Crystal record: Hg5Cd2Te7 (R-3m)

This crystal was modelled from Hg5Zn2Te7 (R-3m; itself made from HgTe by substitution) by replacing Zn by Cd.

Method
VASP relaxed the cell in r2SCAN, with PBE PAW potentials (Cd, Te, Hg), a 450 eV cutoff, Gaussian smearing of 0.1 eV. That geometry also served for BEEF-vdW (VASP). A copy was also relaxed with PBEsol (VASP) and the machine-learned potential PET-OMat-S.

Computing times, on virtual CPUs of a shared Intel Xeon server
Method | k-points | One run
r2SCAN (VASP) | 9×9×9 | 13 min on 16 CPUs
PBEsol (VASP) | 9×9×9 | 4.7 min on 12 CPUs
BEEF-vdW (VASP) | 9×9×9 | 9.1 min on 8 CPUs
PET-OMat-S | n/a | under 1 s on 1 CPU
One run is the wall time to compute the 14-atom cell from scratch, at fixed geometry with those k-points, plus any analysis of its bands, orbitals and charges, which differs between methods.

A machine-learned potential finds that this structure, once disturbed, distorts and gains at least 90 meV per atom. BEEF-vdW is a GGA with nonlocal correlation for dispersion forces, fitted with surface chemistry in mind. The density of states is a broadened average over interpolated bands, and can be 20% or more from the value at the Fermi level itself.

Structure
{"space_group": "R-3m (No. 166, hexagonal axes)", "abc_angstrom": [4.308, 4.308, 74.024], "angles": [90, 90, 120], "sites": [["Cd", "6c", 0, 0, 0.3571], ["Te", "6c", 0, 0, 0.4287], ["Te", "6c", 0, 0, 0.2862], ["Te", "3a", 0, 0, 0], ["Te", "6c", 0, 0, 0.1429], ["Hg", "6c", 0, 0, 0.2145], ["Hg", "6c", 0, 0, 0.0714], ["Hg", "3b", 0, 0, 0.5]]}

Properties
Formation energy (eV/atom): r2SCAN gives −0.141, PBEsol gives −0.117, PET-OMat-S gives −0.078
Volume per atom (Å³): r2SCAN gives 28.33, PBEsol gives 27.14, PET-OMat-S gives 29.06
Density of states within 0.4 eV of E_F (states/eV per atom): r2SCAN gives 0.47, PBEsol gives 0.48, BEEF-vdW gives 0.51

It has no band gap in r2SCAN, and the states at the Fermi level are mainly Te p.

Stability
At 0 K, PET-OMat-S finds it unstable, with imaginary vibration at the zone centre (down to 58i cm⁻¹).